Trigonal ZnCdHg2S2Te2 from first principles

ZnCdHg2S2Te2 was derived from CdHgSTe (P3m1; itself made from CdTe by substitution) by making a 1 + 1 superlattice of Cd and Zn (0001) planes (on the ordered crystal's own axes).

Structure relaxed by LDA in the program Quantum ESPRESSO. Relaxed separately: the machine-learned potential PET-OMat-S.

Computing times, on virtual CPUs of a shared server
Method | k-points | One run
LDA (Quantum ESPRESSO) | 7×7×2 | 3 min on 4 CPUs
rSCAN (GPAW) | 7×7×2 | not given
PET-OMat-S | n/a | under 1 s on 1 CPU
One run is the wall time to compute the 8-atom cell from scratch, at fixed geometry with those k-points, plus any analysis of its bands, orbitals and charges, which differs between methods.

The formation energy's elemental references include the S8 molecule.

The crystal is trigonal (P3m1). Its primitive cell in POSCAR format:
ZnCdHg2S2Te2
1.0
4.243 0 0
-2.1215 3.6745 0
0 0 13.952
S Zn Cd Te Hg
2 1 1 2 2
Direct
0.6667 0.3333 0.4254
0.6667 0.3333 0.9423
0.6667 0.3333 0.2608
0.6667 0.3333 0.765
0.3333 0.6667 0.1977
0.3333 0.6667 0.6797
0.3333 0.6667 0.4807
0.3333 0.6667 0.9985

Zn has 1 S at 2.30 and 3 Te at 2.60 Å; Cd has 1 S at 2.47 and 3 Te at 2.72 Å; Hg has 3 S at 2.57 and 1 Te at 2.78 Å.

Formation energy (eV/atom): LDA gives −0.303, PET-OMat-S gives −0.308
Volume per atom (Å³): LDA gives 27.19, PET-OMat-S gives 29.85

It has no band gap in LDA.

At 0 K, PET-OMat-S finds a vibration that is very soft or unstable.